Relaxed structures: V2CGe

Hydrostatic pressure was applied to V2CGe. The atoms and the lattice relaxed at each pressure.

V2CGe (P63/mmc), relaxed in WC (GPAW):
{"group": "P6_3/mmc", "cell": {"a": 2.983, "c": 12.107}, "sites": [["C", "2a", 0, 0, 0], ["Ge", "2c", "1/3", "2/3", 0.25], ["V", "4f", "1/3", "2/3", 0.5882]]}

V2CGe (P63/mmc), relaxed in revTPSS (VASP):
{"group": "P6_3/mmc", "cell": {"a": 2.973, "c": 12.053}, "sites": [["C", "2a", 0, 0, 0], ["Ge", "2c", "1/3", "2/3", 0.25], ["V", "4f", "1/3", "2/3", 0.5895]]}

V2CGe (P63/mmc), relaxed in MS-B86bl (VASP):
{"group": "P6_3/mmc", "cell": {"a": 3.007, "c": 11.995}, "sites": [["C", "2a", 0, 0, 0], ["Ge", "2c", "1/3", "2/3", 0.25], ["V", "4f", "1/3", "2/3", 0.5898]]}

V2CGe (P63/mmc), relaxed in HSE06 (our DFT code):
{"group": "P6_3/mmc", "cell": {"a": 2.995, "c": 11.812}, "sites": [["C", "2a", 0, 0, 0], ["Ge", "2c", "1/3", "2/3", 0.25], ["V", "4f", "1/3", "2/3", 0.5892]]}

V2CGe (P63/mmc), at 3 GPa, relaxed in r2SCAN (our DFT code):
{"group": "P6_3/mmc", "cell": {"a": 2.986, "c": 11.986}, "sites": [["C", "2a", 0, 0, 0], ["Ge", "2c", "1/3", "2/3", 0.25], ["V", "4f", "1/3", "2/3", 0.589]]}

V2CGe (P63/mmc), at 3 GPa, relaxed in PBEsol (our DFT code):
{"group": "P6_3/mmc", "cell": {"a": 2.954, "c": 12.031}, "sites": [["C", "2a", 0, 0, 0], ["Ge", "2c", "1/3", "2/3", 0.25], ["V", "4f", "1/3", "2/3", 0.5886]]}

V2CGe (P63/mmc), at 3 GPa, relaxed in WC (GPAW):
{"group": "P6_3/mmc", "cell": {"a": 2.968, "c": 12.055}, "sites": [["C", "2a", 0, 0, 0], ["Ge", "2c", "1/3", "2/3", 0.25], ["V", "4f", "1/3", "2/3", 0.5887]]}

V2CGe (P63/mmc), at 3 GPa, relaxed in revTPSS (VASP):
{"group": "P6_3/mmc", "cell": {"a": 2.958, "c": 12.006}, "sites": [["C", "2a", 0, 0, 0], ["Ge", "2c", "1/3", "2/3", 0.25], ["V", "4f", "1/3", "2/3", 0.5899]]}

V2CGe (P63/mmc), at 3 GPa, relaxed in MS-B86bl (VASP):
{"group": "P6_3/mmc", "cell": {"a": 2.993, "c": 11.947}, "sites": [["C", "2a", 0, 0, 0], ["Ge", "2c", "1/3", "2/3", 0.25], ["V", "4f", "1/3", "2/3", 0.5902]]}

V2CGe (P63/mmc), at 3 GPa, relaxed in HSE06 (our DFT code):
{"group": "P6_3/mmc", "cell": {"a": 2.981, "c": 11.761}, "sites": [["C", "2a", 0, 0, 0], ["Ge", "2c", "1/3", "2/3", 0.25], ["V", "4f", "1/3", "2/3", 0.5897]]}

V2CGe (P63/mmc), at 3 GPa, relaxed in LDA (CP2K):
{"group": "P6_3/mmc", "cell": {"a": 2.94, "c": 11.88}, "sites": [["C", "2a", 0, 0, 0], ["Ge", "2c", "1/3", "2/3", 0.25], ["V", "4f", "1/3", "2/3", 0.5893]]}

V2CGe (P63/mmc), at 6 GPa, relaxed in r2SCAN (our DFT code):
{"group": "P6_3/mmc", "cell": {"a": 2.971, "c": 11.939}, "sites": [["C", "2a", 0, 0, 0], ["Ge", "2c", "1/3", "2/3", 0.25], ["V", "4f", "1/3", "2/3", 0.5895]]}

V2CGe (P63/mmc), at 6 GPa, relaxed in PBEsol (our DFT code):
{"group": "P6_3/mmc", "cell": {"a": 2.94, "c": 11.984}, "sites": [["C", "2a", 0, 0, 0], ["Ge", "2c", "1/3", "2/3", 0.25], ["V", "4f", "1/3", "2/3", 0.589]]}

V2CGe (P63/mmc), at 6 GPa, relaxed in WC (GPAW):
{"group": "P6_3/mmc", "cell": {"a": 2.953, "c": 12.007}, "sites": [["C", "2a", 0, 0, 0], ["Ge", "2c", "1/3", "2/3", 0.25], ["V", "4f", "1/3", "2/3", 0.5892]]}

V2CGe (P63/mmc), at 6 GPa, relaxed in revTPSS (VASP):
{"group": "P6_3/mmc", "cell": {"a": 2.944, "c": 11.962}, "sites": [["C", "2a", 0, 0, 0], ["Ge", "2c", "1/3", "2/3", 0.25], ["V", "4f", "1/3", "2/3", 0.5903]]}

V2CGe (P63/mmc), at 6 GPa, relaxed in MS-B86bl (VASP):
{"group": "P6_3/mmc", "cell": {"a": 2.98, "c": 11.905}, "sites": [["C", "2a", 0, 0, 0], ["Ge", "2c", "1/3", "2/3", 0.25], ["V", "4f", "1/3", "2/3", 0.5905]]}

V2CGe (P63/mmc), at 6 GPa, relaxed in HSE06 (our DFT code):
{"group": "P6_3/mmc", "cell": {"a": 2.968, "c": 11.717}, "sites": [["C", "2a", 0, 0, 0], ["Ge", "2c", "1/3", "2/3", 0.25], ["V", "4f", "1/3", "2/3", 0.5902]]}

V2CGe (P63/mmc), at 6 GPa, relaxed in LDA (CP2K):
{"group": "P6_3/mmc", "cell": {"a": 2.926, "c": 11.834}, "sites": [["C", "2a", 0, 0, 0], ["Ge", "2c", "1/3", "2/3", 0.25], ["V", "4f", "1/3", "2/3", 0.5897]]}

V2CGe (P63/mmc), at 9 GPa, relaxed in r2SCAN (our DFT code):
{"group": "P6_3/mmc", "cell": {"a": 2.957, "c": 11.895}, "sites": [["C", "2a", 0, 0, 0], ["Ge", "2c", "1/3", "2/3", 0.25], ["V", "4f", "1/3", "2/3", 0.5899]]}

V2CGe (P63/mmc), at 9 GPa, relaxed in PBEsol (our DFT code):
{"group": "P6_3/mmc", "cell": {"a": 2.927, "c": 11.941}, "sites": [["C", "2a", 0, 0, 0], ["Ge", "2c", "1/3", "2/3", 0.25], ["V", "4f", "1/3", "2/3", 0.5895]]}

V2CGe (P63/mmc), at 9 GPa, relaxed in WC (GPAW):
{"group": "P6_3/mmc", "cell": {"a": 2.94, "c": 11.963}, "sites": [["C", "2a", 0, 0, 0], ["Ge", "2c", "1/3", "2/3", 0.25], ["V", "4f", "1/3", "2/3", 0.5896]]}

V2CGe (P63/mmc), at 9 GPa, relaxed in revTPSS (VASP):
{"group": "P6_3/mmc", "cell": {"a": 2.931, "c": 11.922}, "sites": [["C", "2a", 0, 0, 0], ["Ge", "2c", "1/3", "2/3", 0.25], ["V", "4f", "1/3", "2/3", 0.5907]]}

V2CGe (P63/mmc), at 9 GPa, relaxed in MS-B86bl (VASP):
{"group": "P6_3/mmc", "cell": {"a": 2.965, "c": 11.872}, "sites": [["C", "2a", 0, 0, 0], ["Ge", "2c", "1/3", "2/3", 0.25], ["V", "4f", "1/3", "2/3", 0.5908]]}

V2CGe (P63/mmc), at 9 GPa, relaxed in HSE06 (our DFT code):
{"group": "P6_3/mmc", "cell": {"a": 2.955, "c": 11.682}, "sites": [["C", "2a", 0, 0, 0], ["Ge", "2c", "1/3", "2/3", 0.25], ["V", "4f", "1/3", "2/3", 0.5905]]}

V2CGe (P63/mmc), at 9 GPa, relaxed in LDA (CP2K):
{"group": "P6_3/mmc", "cell": {"a": 2.914, "c": 11.79}, "sites": [["C", "2a", 0, 0, 0], ["Ge", "2c", "1/3", "2/3", 0.25], ["V", "4f", "1/3", "2/3", 0.5901]]}
